Relaxed structures: Ti4Si3Ge

One point defect at a time was put into Ti4Si3Ge: Ge vacancy; Si vacancy (next to 4 Si and 8 Ti); Ti vacancy (site 2 of 2). The perfect cell has 32 atoms. Its lattice was held, and the atoms relaxed.

A neutral Ge vacancy in Ti4Si3Ge (Fmmm), 32-atom cell, relaxed in PBE (GPAW):
{"group": "Immm", "cell": {"a": 7.613, "b": 8.638, "c": 14.63}, "sites": [["Ge", "2b", 0, 0.5, 0.5], ["Ge", "4i", 0, 0, 0.2541], ["Si", "2a", 0, 0, 0], ["Si", "2c", 0, 0, 0.5], ["Si", "4j", 0, 0.5, 0.2501], ["Si", "8l", 0, 0.2415, 0.3771], ["Si", "8l", 0, 0.2554, 0.1257], ["Ti", "8k", 0.25, 0.25, 0.25], ["Ti", "8m", 0.2372, 0.5, 0.1228], ["Ti", "8m", 0.2496, 0.5, 0.3739], ["Ti", "8n", 0.2412, 0.2501, 0]]}

A neutral Si vacancy (next to 4 Si and 8 Ti) in Ti4Si3Ge (Fmmm), 32-atom cell, relaxed in PBE (GPAW):
{"group": "Immm", "cell": {"a": 7.613, "b": 8.638, "c": 14.63}, "sites": [["Ge", "2a", 0, 0, 0], ["Ge", "2c", 0, 0, 0.5], ["Ge", "4j", 0, 0.5, 0.249], ["Si", "2d", 0, 0.5, 0], ["Si", "4i", 0, 0, 0.2472], ["Si", "8l", 0, 0.244, 0.1245], ["Si", "8l", 0, 0.2483, 0.3743], ["Ti", "8k", 0.25, 0.25, 0.25], ["Ti", "8m", 0.2412, 0.5, 0.3747], ["Ti", "8m", 0.248, 0.5, 0.1248], ["Ti", "8n", 0.2445, 0.2506, 0.5]]}

A neutral Ti vacancy (site 2 of 2) in Ti4Si3Ge (Fmmm), 32-atom cell, relaxed in PBE (GPAW):
{"group": "C2/m", "cell": {"a": 16.492, "b": 8.638, "c": 7.613, "beta": 117.49}, "sites": [["Ge", "4i", 0.1212, 0, 0.3772], ["Ge", "4i", 0.1249, 0.5, 0.8746], ["Si", "4e", 0.25, 0.25, 0], ["Si", "4f", 0.25, 0.25, 0.5], ["Si", "4i", 0.1224, 0.5, 0.3716], ["Si", "4i", 0.1277, 0, 0.8789], ["Si", "8j", 0.001, 0.2552, 0.2488], ["Ti", "2a", 0, 0, 0], ["Ti", "2b", 0, 0.5, 0], ["Ti", "2d", 0, 0.5, 0.5], ["Ti", "4i", 0.2443, 0.5, 0.7387], ["Ti", "4i", 0.2455, 0.5, 0.2491], ["Ti", "8j", 0.1231, 0.2357, 0.6257], ["Ti", "8j", 0.1252, 0.243, 0.124]]}
